Relaxed structures: Ti9InPd17

A second In atom was put on Pd sites at different distances from the first, in In-doped TiPd2. All runs used one cell of 27 atoms, in which the atoms and the lattice relaxed.

Ti9InPd17 (I4mm), relaxed in r2SCAN:
{"group": "I4mm", "cell": {"a": 9.808, "c": 8.663}, "sites": [["In", "2a", 0, 0, 0.9956], ["Pd", "2a", 0, 0, 0.3179], ["Pd", "8c", 0.1618, 0.1618, 0.8184], ["Pd", "8c", 0.169, 0.169, 0.5021], ["Pd", "8d", 0, 0.3222, 0.0164], ["Pd", "8d", 0, 0.3436, 0.3311], ["Ti", "2a", 0, 0, 0.6423], ["Ti", "8c", 0.1728, 0.1728, 0.1807], ["Ti", "8d", 0, 0.3351, 0.6623]]}

Ti9InPd17 (I4mm), relaxed in PBEsol:
{"group": "I4mm", "cell": {"a": 9.753, "c": 8.58}, "sites": [["In", "2a", 0, 0, 0.9971], ["Pd", "2a", 0, 0, 0.3197], ["Pd", "8c", 0.1615, 0.1615, 0.8187], ["Pd", "8c", 0.1696, 0.1696, 0.5016], ["Pd", "8d", 0, 0.3225, 0.0157], ["Pd", "8d", 0, 0.3437, 0.3313], ["Ti", "2a", 0, 0, 0.6421], ["Ti", "8c", 0.1729, 0.1729, 0.1806], ["Ti", "8d", 0, 0.3351, 0.6623]]}

Ti9In2Pd16 (Cm), close pair, relaxed in r2SCAN:
{"group": "Cm", "cell": {"a": 8.649, "b": 13.941, "c": 8.208, "beta": 121.34}, "sites": [["In", "2a", 0.3335, 0, 0.3381], ["In", "2a", 0.4997, 0.5, 0.995], ["Pd", "2a", 0.0096, 0, 0.6697], ["Pd", "2a", 0.1554, 0.5, 0.3348], ["Pd", "2a", 0.178, 0.5, 0.9987], ["Pd", "2a", 0.324, 0, 0.6636], ["Pd", "4b", 0.0005, 0.3333, 0.6503], ["Pd", "4b", 0.145, 0.1598, 0.3247], ["Pd", "4b", 0.1883, 0.1598, 0.0085], ["Pd", "4b", 0.3326, 0.3334, 0.683], ["Pd", "4b", 0.3357, 0.3293, 0.3397], ["Pd", "4b", 0.4977, 0.1707, 0.9937], ["Ti", "2a", 0.1664, 0.5, 0.6667], ["Ti", "2a", 0.3556, 0, 0.9901], ["Ti", "2a", 0.4779, 0.5, 0.3433], ["Ti", "4b", 0.0163, 0.3259, 0.3362], ["Ti", "4b", 0.1668, 0.1677, 0.6667], ["Ti", "4b", 0.317, 0.3259, 0.9972]]}

Ti9In2Pd16 (Cm), close pair, relaxed in PBEsol:
{"group": "Cm", "cell": {"a": 8.566, "b": 13.863, "c": 8.155, "beta": 121.26}, "sites": [["In", "2a", 0.3344, 0, 0.3375], ["In", "2a", 0.4989, 0.5, 0.9956], ["Pd", "2a", 0.0094, 0, 0.6703], ["Pd", "2a", 0.1571, 0.5, 0.335], ["Pd", "2a", 0.1761, 0.5, 0.998], ["Pd", "2a", 0.3237, 0, 0.6627], ["Pd", "4b", 0.0006, 0.3333, 0.6514], ["Pd", "4b", 0.1464, 0.16, 0.3256], ["Pd", "4b", 0.187, 0.16, 0.0079], ["Pd", "4b", 0.3328, 0.3333, 0.6821], ["Pd", "4b", 0.3357, 0.3291, 0.3395], ["Pd", "4b", 0.4977, 0.1709, 0.994], ["Ti", "2a", 0.1666, 0.5, 0.6665], ["Ti", "2a", 0.3548, 0, 0.9897], ["Ti", "2a", 0.4784, 0.5, 0.3435], ["Ti", "4b", 0.0156, 0.3259, 0.3361], ["Ti", "4b", 0.1667, 0.1677, 0.6667], ["Ti", "4b", 0.3178, 0.3259, 0.9973]]}

Ti9In2Pd16 (C2/m), far pair, relaxed in r2SCAN:
{"group": "C2/m", "cell": {"a": 13.128, "b": 9.868, "c": 8.623, "beta": 130.93}, "sites": [["In", "4i", 0.173, 0.5, 0.9974], ["Pd", "4i", 0.0154, 0, 0.6726], ["Pd", "4i", 0.1597, 0.5, 0.3063], ["Pd", "8j", 0.0058, 0.3353, 0.6661], ["Pd", "8j", 0.1648, 0.1612, 0.334], ["Pd", "8j", 0.1716, 0.1695, 0.023], ["Ti", "2a", 0, 0, 0], ["Ti", "4g", 0, 0.3193, 0], ["Ti", "4i", 0.1671, 0.5, 0.6443], ["Ti", "8j", 0.1603, 0.1718, 0.6457]]}

Ti9In2Pd16 (started in C2/m), far pair, relaxed in PBEsol:
{"group": "Cm", "cell": {"a": 13.052, "b": 9.791, "c": 8.542, "beta": 130.76}, "sites": [["In", "2a", 0.3389, 0, 0.998], ["In", "2a", 0.4944, 0.5, 0.0019], ["Pd", "2a", 0.0072, 0, 0.692], ["Pd", "2a", 0.1522, 0.5, 0.3278], ["Pd", "2a", 0.1813, 0.5, 0.6724], ["Pd", "2a", 0.3261, 0, 0.3079], ["Pd", "4b", 0.0017, 0.3387, 0.666], ["Pd", "4b", 0.1606, 0.1655, 0.3332], ["Pd", "4b", 0.1727, 0.1655, 0.6667], ["Pd", "4b", 0.3317, 0.3385, 0.3341], ["Pd", "4b", 0.3385, 0.3311, 0.0224], ["Pd", "4b", 0.4949, 0.1688, 0.9777], ["Ti", "2a", 0.1667, 0.5, 0.0001], ["Ti", "2a", 0.3334, 0, 0.6443], ["Ti", "2a", 0.4999, 0.5, 0.3556], ["Ti", "4b", 0.0063, 0.3285, 0.3538], ["Ti", "4b", 0.1666, 0.1811, 0], ["Ti", "4b", 0.327, 0.3284, 0.6462]]}

TiPd2 (I4mm), relaxed in r2SCAN:
{"group": "I4mm", "cell": {"a": 9.743, "c": 8.662}, "sites": [["Pd", "2a", 0, 0, 0.0103], ["Pd", "2a", 0, 0, 0.3248], ["Pd", "8c", 0.1662, 0.1662, 0.8235], ["Pd", "8c", 0.1671, 0.1671, 0.509], ["Pd", "8d", 0, 0.333, 0.0096], ["Pd", "8d", 0, 0.3337, 0.3241], ["Ti", "2a", 0, 0, 0.6656], ["Ti", "8c", 0.1666, 0.1666, 0.1672], ["Ti", "8d", 0, 0.3333, 0.6664]]}
